Crystal record: HgAl2SnBr4 (C2/m)

This crystal was built from HgTl2SnBr4 (C2/m) by replacing Tl by Al.

How was it computed?
Structure relaxed by PBEsol in our DFT code. Relaxed separately: the machine-learned potential PET-MAD-S 1.6.

Computing times, on virtual CPUs of a shared Intel Xeon server
Method | k-points | One run
PBEsol (our DFT code) | 9×9×5 | 1.9 min on 2 CPUs
r2SCAN (VASP) | 9×9×5 | not given
HSE06 (our DFT code) | 5×5×3 | 2.6 min on 2 CPUs
PET-MAD-S 1.6 | n/a | under 1 s on 1 CPU
One run is the wall time to compute the 8-atom cell from scratch, at fixed geometry with those k-points, plus any analysis of its bands, orbitals and charges, which differs between methods.

An atom moved by 1.4 Å as the cell relaxed, so its bonds may not be those that it was built with. A machine-learned potential finds that this structure, once disturbed, distorts and gains at least 66 meV per atom. The formation energy's elemental references include the Br2 molecule. The density of states is a broadened average over interpolated bands, and can be 20% or more from the value at the Fermi level itself.

Where are the atoms?
The crystal is monoclinic (C2/m). Its primitive cell in JSON:
{"lattice_angstrom": [[7.1148, -1.9771, -0.0665], [7.1148, 1.9771, -0.0665], [-3.6036, 0.0, 8.5944]], "species": ["Br", "Br", "Br", "Br", "Sn", "Hg", "Al", "Al"], "fractional": [[0.0963, 0.0963, 0.373], [0.9037, 0.9037, 0.627], [0.3073, 0.3073, 0.1901], [0.6927, 0.6927, 0.8099], [0.5, 0.5, 0.5], [0.0, 0.0, 0.0], [0.3668, 0.3668, 0.9671], [0.6332, 0.6332, 0.0329]]}

What does the calculation predict?
Formation energy (eV/atom): PBEsol gives −0.500, PET-MAD-S 1.6 gives −0.516
Volume per atom (Å³): PBEsol gives 30.11, PET-MAD-S 1.6 gives 33.57
Density of states within 0.4 eV of E_F (states/eV per atom): PBEsol gives 0.18

It has no band gap in PBEsol.

What is known of its stability?
At 0 K, PET-MAD-S 1.6 finds it unstable, with imaginary vibration at the zone centre (down to 34i cm⁻¹).